Relaxed structures: Sr2CoZnO2Se2

In Sr2CoZnO2Se2, one O atom in 8 (next to 1 Zn) was replaced by F or S. All runs used one cell of 32 atoms, in which the atoms and the lattice relaxed.

Sr2CoZnO2Se2 (Cm), spin-polarized, relaxed in r2SCAN+rVV10:
{"group": "Cm", "cell": {"a": 6.938, "b": 4.002, "c": 11.548, "beta": 90.01}, "sites": [["Co", "2a", 0.168, 0.5, 0.2216], ["O", "2a", 0.1663, 0.5, 0.5558], ["O", "2a", 0.1667, 0.5, 0.0619], ["Se", "2a", 0.3333, 0, 0.8], ["Se", "2a", 0.4994, 0.5, 0.2926], ["Sr", "2a", 0.3333, 0, 0.4936], ["Sr", "2a", 0.4999, 0.5, 0.0017], ["Zn", "2a", 0.1664, 0.5, 0.7184]]}

F substituting for O (next to 1 Zn) in Sr2CoZnO2Se2 (Cm), 1 in 8, spin-polarized, relaxed in r2SCAN:
32
Lattice="-8.0661 0 0 4.033 6.9815 0.0007 -4.033 -0.0012 -11.5715" pbc="T T T"
Sr -8.059 0 -11.472
Sr -4.04 0 -11.472
Sr -6.05 3.491 -11.464
Sr -2.017 3.498 -11.467
O -10.083 1.162 -10.906
O -6.05 1.169 -10.862
O -8.061 4.655 -10.845
O -4.038 4.655 -10.845
Co -10.083 1.143 -9.032
Co -6.05 1.15 -8.996
Co -8.061 4.659 -8.983
Co -4.038 4.659 -8.983
Se -8.061 0.006 -8.15
Se -4.039 0.006 -8.15
Se -2.017 3.485 -8.173
Se -6.05 3.479 -8.15
Sr -8.131 2.358 -5.969
Sr -3.968 2.358 -5.969
Sr -2.017 5.748 -5.962
Sr -6.05 5.824 -5.953
O -2.017 1.178 -5.17
O -4.024 4.646 -5.18
O -0.009 4.646 -5.18
F -6.05 1.167 -5.053
Zn -2.017 1.127 -3.296
Zn -4.068 4.672 -3.306
Zn 0.034 4.672 -3.306
Zn -6.05 1.164 -2.958
Se -4.016 2.339 -2.365
Se -0.017 2.339 -2.365
Se -2.017 5.796 -2.371
Se 2.017 5.815 -2.332

F substituting for O (next to 1 Zn) in Sr2CoZnO2Se2 (Cm), 1 in 8, spin-polarized, relaxed in PBEsol:
32
Lattice="-7.9502 0 0 3.9751 6.8713 0.0041 -3.9751 -0.0068 -11.4525" pbc="T T T"
Sr -5.963 3.427 -11.311
Sr -1.988 3.435 -11.329
Sr -3.968 6.861 -11.324
Sr -0.007 6.861 -11.324
O -9.938 1.133 -10.745
O -5.963 1.134 -10.717
O -7.949 4.57 -10.718
O -3.976 4.57 -10.718
Co -9.938 1.128 -8.895
Co -5.963 1.134 -8.87
Co -7.944 4.574 -8.874
Co -3.981 4.574 -8.874
Se -7.949 -0.001 -8.118
Se -3.976 -0.001 -8.118
Se -5.963 3.424 -8.108
Se -1.988 3.426 -8.13
Sr -8.006 2.324 -5.942
Sr -3.919 2.324 -5.942
Sr -5.963 5.729 -5.923
Sr -1.988 5.664 -5.944
O -1.988 1.159 -5.148
O -3.963 4.577 -5.147
O -0.012 4.577 -5.147
F -5.963 1.145 -5.018
Zn -1.988 1.108 -3.272
Zn -4.007 4.601 -3.271
Zn 0.031 4.601 -3.271
Zn -5.963 1.145 -2.912
Se -3.947 2.305 -2.31
Se -0.028 2.305 -2.31
Se -1.988 5.691 -2.307
Se 1.988 5.724 -2.282

F substituting for O (next to 1 Zn) in Sr2CoZnO2Se2 (Cm), 1 in 8, spin-polarized, relaxed in r2SCAN+rVV10:
32
Lattice="-8.036 0 0 4.018 6.9562 0.0004 -4.018 -0.0007 -11.4768" pbc="T T T"
Sr -8.029 -0.001 -11.386
Sr -4.025 -0.001 -11.386
Sr -6.027 3.479 -11.382
Sr -2.009 3.486 -11.382
O -10.045 1.158 -10.826
O -6.027 1.166 -10.782
O -8.031 4.638 -10.765
O -4.023 4.638 -10.765
Co -10.045 1.139 -8.957
Co -6.027 1.147 -8.92
Co -8.031 4.641 -8.908
Co -4.023 4.641 -8.908
Se -8.031 0.006 -8.083
Se -4.023 0.006 -8.083
Se -6.027 3.466 -8.081
Se -2.009 3.472 -8.105
Sr -8.097 2.348 -5.919
Sr -3.957 2.348 -5.919
Sr -2.009 5.732 -5.915
Sr -6.027 5.803 -5.908
O -2.009 1.172 -5.13
O -4.01 4.631 -5.141
O -0.008 4.631 -5.141
F -6.027 1.163 -5.013
Zn -2.009 1.122 -3.259
Zn -4.053 4.657 -3.271
Zn 0.035 4.657 -3.271
Zn -6.027 1.16 -2.929
Se -4 2.332 -2.337
Se -0.018 2.332 -2.337
Se -2.009 5.774 -2.342
Se 2.009 5.795 -2.3

S substituting for O (next to 1 Zn) in Sr2CoZnO2Se2 (Cm), 1 in 8, spin-polarized, relaxed in r2SCAN:
32
Lattice="-8.0926 0 0 4.0463 7.0169 0.0007 -4.0463 -0.0011 -11.8423" pbc="T T T"
Sr -8.08 -0.001 -11.819
Sr -4.059 -0.001 -11.819
Sr -6.069 3.5 -11.757
Sr -2.023 3.516 -11.837
O -6.069 1.146 -11.057
O -10.116 1.165 -11.135
O -8.109 4.691 -11.104
O -4.03 4.691 -11.104
Co -10.116 1.145 -9.294
Co -8.073 4.707 -9.268
Co -4.066 4.707 -9.268
Co -6.069 1.168 -9.212
Se -2.023 3.497 -8.519
Se -6.069 3.524 -8.419
Se -4.071 7.004 -8.413
Se 0.025 7.004 -8.413
Sr -8.263 2.438 -6.179
Sr -3.876 2.438 -6.179
Sr -2.023 5.645 -6.188
Sr -6.069 5.849 -5.865
S -6.069 1.161 -5.16
O -2.023 1.221 -5.241
O -4.001 4.65 -5.241
O -0.045 4.65 -5.241
Zn -2.023 1.207 -3.349
Zn -4.009 4.66 -3.348
Zn -0.037 4.66 -3.348
Zn -6.069 1.163 -2.951
Se 2.023 5.848 -2.452
Se -3.988 2.37 -2.256
Se -0.058 2.37 -2.256
Se -2.023 5.778 -2.252

S substituting for O (next to 1 Zn) in Sr2CoZnO2Se2 (Cm), 1 in 8, spin-polarized, relaxed in PBEsol:
32
Lattice="-7.9697 0 0 3.9849 6.9152 0.0046 -3.9849 -0.0077 -11.6967" pbc="T T T"
Sr -1.992 3.456 -11.675
Sr -5.977 3.44 -11.567
Sr -3.974 6.907 -11.645
Sr -0.01 6.907 -11.645
O -9.962 1.142 -10.98
O -5.977 1.118 -10.891
O -7.989 4.615 -10.944
O -3.965 4.615 -10.944
Co -9.962 1.133 -9.161
Co -5.977 1.145 -9.073
Co -7.957 4.634 -9.13
Co -3.998 4.634 -9.13
Se -1.992 3.438 -8.457
Se -5.977 3.467 -8.349
Se -4.012 6.895 -8.341
Se 0.028 6.895 -8.341
Sr -8.131 2.401 -6.152
Sr -3.824 2.401 -6.152
Sr -1.992 5.566 -6.164
Sr -5.977 5.766 -5.818
O -1.992 1.205 -5.203
O -3.939 4.581 -5.199
O -0.045 4.581 -5.199
S -5.977 1.137 -5.091
Zn -1.992 1.188 -3.313
Zn -3.948 4.591 -3.308
Zn -0.037 4.591 -3.308
Zn -5.977 1.143 -2.886
Se 1.992 5.763 -2.398
Se -3.919 2.339 -2.198
Se -0.066 2.339 -2.198
Se -1.992 5.682 -2.187

S substituting for O (next to 1 Zn) in Sr2CoZnO2Se2 (Cm), 1 in 8, spin-polarized, relaxed in r2SCAN+rVV10:
32
Lattice="-8.0596 0 0 4.0298 6.9901 0.0012 -4.0298 -0.0021 -11.7549" pbc="T T T"
Sr -8.045 -0.002 -11.74
Sr -4.044 -0.002 -11.74
Sr -6.045 3.485 -11.665
O -10.074 1.159 -11.062
O -6.045 1.139 -10.973
O -8.077 4.674 -11.026
O -4.013 4.674 -11.026
Co -10.074 1.14 -9.225
Co -8.042 4.69 -9.193
Co -4.048 4.69 -9.193
Co -6.045 1.162 -9.133
Se -2.015 3.481 -8.46
Se -6.045 3.51 -8.349
Se -4.057 6.976 -8.342
Se 0.027 6.976 -8.342
Sr -2.015 5.623 -6.151
Sr -8.228 2.428 -6.141
Sr -3.861 2.428 -6.141
Sr -6.045 5.827 -5.836
O -2.015 1.213 -5.209
O -3.987 4.633 -5.209
O -0.043 4.633 -5.209
S -6.045 1.154 -5.119
Zn -2.015 1.2 -3.322
Zn -3.994 4.643 -3.32
Zn -0.036 4.643 -3.32
Zn -6.045 1.157 -2.915
Se 2.015 5.825 -2.423
Se -3.969 2.362 -2.234
Se -0.06 2.362 -2.234
Se -2.015 5.753 -2.227
Sr 2.015 3.505 -0.004
